Tetragonal Ta5Nb from first principles

Ta5Nb was derived from Ta5Mo (P4/mmm) by replacing Mo by Nb.

Method
The geometry is from r2SCAN (our DFT code, 500 eV cutoff) under symmetry constraints. Values from the hybrid HSE06 (our DFT code), PBEsol (our DFT code) and the hybrid HSE12+SOC (our DFT code) follow a separate relaxation.

Computing times, on virtual CPUs of a shared Intel Xeon server
Method | k-points | One run
r2SCAN (our DFT code) | 11×11×4 | 82 s on 1 CPU
r2SCAN (VASP) | 11×11×4 | not given
PBEsol (our DFT code) | 11×11×4 | 55 s on 1 CPU
MS-PBEl (VASP) | 11×11×4 | not given
r2SCAN+rVV10 (our DFT code) | 11×11×4 | 49 s on 1 CPU
HSE06 (our DFT code) | 9×9×3 | 68 s on 4 CPUs
HSE12+SOC (our DFT code) | 9×9×3 | 3 min on 16 CPUs
One run is the wall time to compute the 6-atom cell from scratch, at fixed geometry with those k-points, plus any analysis of its bands, orbitals and charges, which differs between methods.

HSE06 tends to make a metal's bands too wide and its moments too large, so a GGA is often nearer to measurement. HSE12+SOC tends to make a metal's bands too wide and its moments too large, so a GGA is often nearer to measurement. HSE12 is a refit of the screened hybrid HSE06, with more exact exchange. The density of states is a broadened average over interpolated bands, and can be 20% or more from the value at the Fermi level itself.

Structure
The crystal is tetragonal (P4/mmm). Its primitive cell in POSCAR format:
Ta5Nb
1.0
3.3021 0 0
0 3.3021 0
0 0 9.9262
Nb Ta
1 5
Direct
0.5 0.5 0.5
0 0 0
0 0 0.3343
0 0 0.6657
0.5 0.5 0.1665
0.5 0.5 0.8335

Stability
At 0 K, r2SCAN finds no imaginary vibration at the zone centre.

Properties
Property | Method and value
Formation energy (eV/atom) | r2SCAN gives 0.001, HSE06 gives 0.004, PBEsol gives 0.000
Volume per atom (Å³) | r2SCAN gives 18.04, HSE06 gives 18.06, PBEsol gives 17.65, HSE12+SOC gives 18.10
Bulk modulus (GPa) | HSE06 gives 200, PBEsol gives 204
Density of states at E_F (states/eV per atom) | r2SCAN gives 1.33, HSE06 gives 1.19, PBEsol gives 1.38, HSE12+SOC gives 1.07
Highest phonon at Γ (cm⁻¹) | r2SCAN gives 191, HSE06 gives 190, PBEsol gives 193

It has no band gap in r2SCAN, and the states at the Fermi level are mainly Ta d. It has none in HSE06 or HSE12+SOC either.